MgCu3B (P63/mmc)

This crystal was derived from MgRh3B (P63/mmc) by replacing Rh by Cu.

Structure relaxed by r2SCAN in our DFT code. Relaxed separately: PBEsol (our DFT code) and the machine-learned potential PET-OMAD-S.

Computing times, on virtual CPUs of a shared AMD EPYC server
Method | k-points | One run
r2SCAN (our DFT code) | 7×7×7 | 37 s on 1 CPU
r2SCAN (VASP) | 7×7×7 | not given
PBEsol (our DFT code) | 7×7×7 | 20 s on 1 CPU
LAK (VASP) | 7×7×7 | not given
TASK (VASP) | 7×7×7 | not given
HSE06 (our DFT code) | 7×7×7 | 34 s on 8 CPUs
PET-OMAD-S | n/a | under 1 s on 1 CPU
One run is the wall time to compute the 10-atom cell from scratch, at fixed geometry with those k-points, plus any analysis of its bands, orbitals and charges, which differs between methods.

A machine-learned potential finds that this structure, once disturbed, distorts and gains at least 18 meV per atom. The density of states is a broadened average over interpolated bands, and can be 20% or more from the value at the Fermi level itself.

The crystal is hexagonal, P63/mmc (No. 194), with a = 5.604 Å, c = 4.358 Å. Its sites are B 2a (0, 0, 0); Mg 2c (1/3, 2/3, 1/4); Cu 6h (0.3615, 0.1808, 1/4).

Property | r2SCAN | PBEsol | PET-OMAD-S
Formation energy (eV/atom) | 0.091 | 0.068 | 0.080
Volume per atom (Å³) | 11.86 | 11.73 | 11.79
Bulk modulus (GPa) | n/a | 131 | 126
Density of states at E_F (states/eV per atom) | 0.19 | 0.21 | n/a
Shear modulus (GPa) | n/a | 64 | 58
Debye temperature from elasticity (K) | n/a | 462 | 441
Highest phonon at Γ (cm⁻¹) | n/a | 570 | 548

It has no band gap in r2SCAN. It has none in HSE06 either.

At 0 K, PBEsol finds it unstable, with imaginary vibration at the zone centre (down to 129i cm⁻¹). In r2SCAN it is unstable against its elements.